Relaxed structures: InAlAsP

One point defect at a time was put into InAlAsP: P vacancy; P-on-As antisite; Li interstitial. The perfect cell has 32 atoms. Its lattice was held, and the atoms relaxed.

A neutral P vacancy in InAlAsP (Pmm2), 32-atom cell, spin-polarized, relaxed in PBEsol (VASP):
{"group": "Fmm2", "cell": {"a": 16.269, "b": 16.374, "c": 11.54}, "sites": [["Al", "8d", 0.1231, 0, 0.1235], ["Al", "8d", 0.1375, 0, 0.6187], ["Al", "16e", 0.1225, 0.247, 0.1193], ["As", "16e", 0.1179, 0.1236, 0.2448], ["As", "16e", 0.1237, 0.1251, 0.7334], ["In", "8c", 0, 0.101, 0.4077], ["In", "8c", 0, 0.1257, 0.8781], ["In", "16e", 0.2485, 0.1266, 0.3742], ["P", "4a", 0, 0, 0.0086], ["P", "8b", 0.25, 0.25, 0.0107], ["P", "8c", 0, 0.2465, 0.5054], ["P", "8d", 0.244, 0, 0.0031]]}

A neutral P-on-As antisite in InAlAsP (Pmm2), 32-atom cell, relaxed in PBEsol (VASP):
{"group": "Fmm2", "cell": {"a": 16.269, "b": 16.374, "c": 11.54}, "sites": [["Al", "8c", 0, 0.1215, 0.8741], ["Al", "8c", 0, 0.1255, 0.3707], ["Al", "16e", 0.2498, 0.1248, 0.3704], ["As", "4a", 0, 0, 0.4892], ["As", "8b", 0.25, 0.25, 0.4894], ["As", "8c", 0, 0.2489, 0.9887], ["As", "8d", 0.2494, 0, 0.9891], ["In", "8d", 0.1223, 0, 0.1263], ["In", "8d", 0.1254, 0, 0.6296], ["In", "16e", 0.1246, 0.2496, 0.6301], ["P", "4a", 0, 0, 0.9893], ["P", "16e", 0.1245, 0.1245, 0.7615], ["P", "16e", 0.1246, 0.1245, 0.2594]]}

A neutral Li interstitial in InAlAsP (Pmm2), 32-atom cell, relaxed in PBEsol (VASP):
{"group": "Fmm2", "cell": {"a": 16.269, "b": 16.374, "c": 11.54}, "sites": [["Al", "16e", 0.125, 0.1253, 0.0022], ["Al", "16e", 0.1267, 0.1266, 0.5024], ["As", "8d", 0.127, 0, 0.119], ["As", "8d", 0.1285, 0, 0.6229], ["As", "16e", 0.1249, 0.2494, 0.1212], ["In", "4a", 0, 0, 0.2545], ["In", "4a", 0, 0, 0.7654], ["In", "8b", 0.25, 0.25, 0.2614], ["In", "8c", 0, 0.248, 0.7612], ["In", "8d", 0.2468, 0, 0.2682], ["Li", "4a", 0, 0, 0.5063], ["P", "8c", 0, 0.1252, 0.8942], ["P", "8c", 0, 0.1255, 0.3918], ["P", "16e", 0.2494, 0.1263, 0.8932]]}
